Relaxed structures: HfCu2Al

In HfCu2Al, every Cu atom was replaced by Ni or Pd. Each began in the structure of HfCu2Al, and the atoms and the lattice relaxed within its symmetry.

HfPd2Al (Fm-3m), held on the lattice of HfCu2Al, relaxed in PBEsol (VASP):
{"group": "Fm-3m", "cell": {"a": 6.134}, "sites": [["Al", "4a", 0, 0, 0], ["Hf", "4b", 0, 0, 0.5], ["Pd", "8c", 0.25, 0.25, 0.25]]}

HfPd2Al (Fm-3m), held on the lattice of HfCu2Al, relaxed in LDA (GPAW):
{"group": "Fm-3m", "cell": {"a": 6.079}, "sites": [["Al", "4a", 0, 0, 0], ["Hf", "4b", 0, 0, 0.5], ["Pd", "8c", 0.25, 0.25, 0.25]]}

HfPd2Al (Fm-3m), held on the lattice of HfCu2Al, relaxed in r2SCAN (VASP):
{"group": "Fm-3m", "cell": {"a": 6.154}, "sites": [["Al", "4a", 0, 0, 0], ["Hf", "4b", 0, 0, 0.5], ["Pd", "8c", 0.25, 0.25, 0.25]]}
